Relaxed structures: NiCu5Al2

One point defect at a time was put into NiCu5Al2: Cu-on-Al antisite (next to 8 Cu and 4 Ni); Al-on-Cu antisite (next to 4 Al, 6 Cu and 2 Ni). The perfect cell has 32 atoms. Its lattice was held, and the atoms relaxed.

NiCu5Al2 (P4/mmm), relaxed in r2SCAN:
{"group": "P4/mmm", "cell": {"a": 3.565, "c": 7.457}, "sites": [["Al", "1b", 0, 0, 0.5], ["Al", "1c", 0.5, 0.5, 0], ["Cu", "1d", 0.5, 0.5, 0.5], ["Cu", "4i", 0, 0.5, 0.2489], ["Ni", "1a", 0, 0, 0]]}

NiCu5Al2 (P4/mmm), relaxed in PBEsol:
{"group": "P4/mmm", "cell": {"a": 3.556, "c": 7.438}, "sites": [["Al", "1b", 0, 0, 0.5], ["Al", "1c", 0.5, 0.5, 0], ["Cu", "1d", 0.5, 0.5, 0.5], ["Cu", "4i", 0, 0.5, 0.249], ["Ni", "1a", 0, 0, 0]]}

NiCu5Al2 (P4/mmm), relaxed in r2SCAN+rVV10:
{"group": "P4/mmm", "cell": {"a": 3.551, "c": 7.442}, "sites": [["Al", "1b", 0, 0, 0.5], ["Al", "1c", 0.5, 0.5, 0], ["Cu", "1d", 0.5, 0.5, 0.5], ["Cu", "4i", 0, 0.5, 0.249], ["Ni", "1a", 0, 0, 0]]}

A neutral Cu-on-Al antisite (next to 8 Cu and 4 Ni) in NiCu5Al2 (P4/mmm), 32-atom cell, relaxed in r2SCAN:
{"group": "I4/mmm", "cell": {"a": 7.13, "c": 14.915}, "sites": [["Al", "2b", 0, 0, 0.5], ["Al", "4c", 0, 0.5, 0], ["Al", "8f", 0.25, 0.25, 0.25], ["Cu", "2a", 0, 0, 0], ["Cu", "4d", 0, 0.5, 0.25], ["Cu", "4e", 0, 0, 0.2497], ["Cu", "16n", 0, 0.248, 0.123], ["Cu", "16n", 0, 0.2506, 0.3751], ["Ni", "8h", 0.2471, 0.2471, 0.5]]}

A neutral Cu-on-Al antisite (next to 8 Cu and 4 Ni) in NiCu5Al2 (P4/mmm), 32-atom cell, relaxed in PBEsol:
{"group": "I4/mmm", "cell": {"a": 7.112, "c": 14.877}, "sites": [["Al", "2a", 0, 0, 0], ["Al", "4c", 0, 0.5, 0], ["Al", "8f", 0.25, 0.25, 0.25], ["Cu", "2b", 0, 0, 0.5], ["Cu", "4d", 0, 0.5, 0.25], ["Cu", "4e", 0, 0, 0.2502], ["Cu", "16n", 0, 0.2478, 0.377], ["Cu", "16n", 0, 0.2507, 0.1249], ["Ni", "8h", 0.2474, 0.2474, 0]]}

A neutral Cu-on-Al antisite (next to 8 Cu and 4 Ni) in NiCu5Al2 (P4/mmm), 32-atom cell, relaxed in r2SCAN+rVV10:
{"group": "I4/mmm", "cell": {"a": 7.103, "c": 14.884}, "sites": [["Al", "2b", 0, 0, 0.5], ["Al", "4c", 0, 0.5, 0], ["Al", "8f", 0.25, 0.25, 0.25], ["Cu", "2a", 0, 0, 0], ["Cu", "4d", 0, 0.5, 0.25], ["Cu", "4e", 0, 0, 0.2497], ["Cu", "16n", 0, 0.2479, 0.123], ["Cu", "16n", 0, 0.2506, 0.3751], ["Ni", "8h", 0.2474, 0.2474, 0.5]]}

A neutral Al-on-Cu antisite (next to 4 Al, 6 Cu and 2 Ni) in NiCu5Al2 (P4/mmm), 32-atom cell, relaxed in r2SCAN:
32
Lattice="0 7.1298 0 -7.1298 0 0 3.5649 3.5649 7.4574" pbc="T T T"
Ni 0 0.097 0.015
Ni 0 3.468 0.015
Ni -3.565 3.633 0.002
Al -5.402 5.347 0.009
Al -1.728 5.347 0.009
Ni -3.565 7.062 0.002
Al 0 1.782 1.813
Cu -3.565 1.782 1.854
Cu -5.347 3.559 1.859
Cu -1.783 3.559 1.859
Cu -3.565 5.347 1.863
Cu 0 5.347 1.867
Cu -5.347 7.136 1.859
Cu -1.783 7.136 1.859
Cu -1.732 1.782 3.722
Cu 1.732 1.782 3.722
Al -3.565 3.531 3.728
Cu -5.311 5.347 3.724
Cu -1.819 5.347 3.724
Al -3.565 7.163 3.728
Al 0 3.631 3.794
Al 0 7.064 3.794
Cu -1.794 3.551 5.604
Cu 1.794 3.551 5.604
Cu -3.565 5.347 5.585
Cu 0 5.347 5.588
Cu -1.794 7.144 5.604
Cu 1.794 7.144 5.604
Cu -3.565 8.912 5.598
Cu 0 8.912 5.61
Al -1.672 5.347 7.392
Al 1.672 5.347 7.392

A neutral Al-on-Cu antisite (next to 4 Al, 6 Cu and 2 Ni) in NiCu5Al2 (P4/mmm), 32-atom cell, relaxed in PBEsol:
32
Lattice="0 7.1119 0 -7.1119 0 0 3.5559 3.5559 7.4384" pbc="T T T"
Ni 0 0.089 0.015
Ni 0 3.467 0.015
Ni -3.556 3.618 0.002
Al -5.382 5.334 0.009
Al -1.729 5.334 0.009
Ni -3.556 7.05 0.002
Cu -3.556 1.778 1.848
Al 0 1.778 1.809
Cu -5.333 3.551 1.856
Cu -1.779 3.551 1.856
Cu -3.556 5.334 1.859
Cu 0 5.334 1.862
Cu -5.333 7.117 1.856
Cu -1.779 7.117 1.856
Cu -1.73 1.778 3.713
Cu 1.73 1.778 3.713
Al -3.556 3.525 3.718
Cu -5.299 5.334 3.715
Cu -1.813 5.334 3.715
Al -3.556 7.143 3.718
Al 0 3.621 3.788
Al 0 7.047 3.788
Cu -1.791 3.541 5.589
Cu 1.791 3.541 5.589
Cu -3.556 5.334 5.57
Cu 0 5.334 5.573
Cu -1.791 7.126 5.589
Cu 1.791 7.126 5.589
Cu -3.556 8.89 5.585
Cu 0 8.89 5.595
Al -1.672 5.334 7.368
Al 1.672 5.334 7.368

A neutral Al-on-Cu antisite (next to 4 Al, 6 Cu and 2 Ni) in NiCu5Al2 (P4/mmm), 32-atom cell, relaxed in r2SCAN+rVV10:
32
Lattice="0 7.1028 0 -7.1028 0 0 3.5514 3.5514 7.4418" pbc="T T T"
Ni 0 0.097 0.015
Ni 0 3.454 0.015
Ni -3.551 3.622 0.001
Al -5.384 5.327 0.008
Al -1.718 5.327 0.008
Ni -3.551 7.032 0.001
Cu -3.551 1.776 1.849
Al 0 1.776 1.811
Cu -5.325 3.547 1.856
Cu -1.777 3.547 1.856
Cu -3.551 5.327 1.859
Cu 0 5.327 1.865
Cu -5.325 7.107 1.856
Cu -1.777 7.107 1.856
Cu -1.725 1.776 3.714
Cu 1.725 1.776 3.714
Al -3.551 3.517 3.72
Cu -5.29 5.327 3.717
Cu -1.813 5.327 3.717
Al -3.551 7.137 3.72
Al 0 3.618 3.786
Al 0 7.036 3.786
Cu -1.788 3.538 5.592
Cu 1.788 3.538 5.592
Cu -3.551 5.327 5.573
Cu 0 5.327 5.576
Cu -1.788 7.117 5.592
Cu 1.788 7.117 5.592
Cu -3.551 8.878 5.585
Cu 0 8.878 5.596
Al -1.665 5.327 7.377
Al 1.665 5.327 7.377
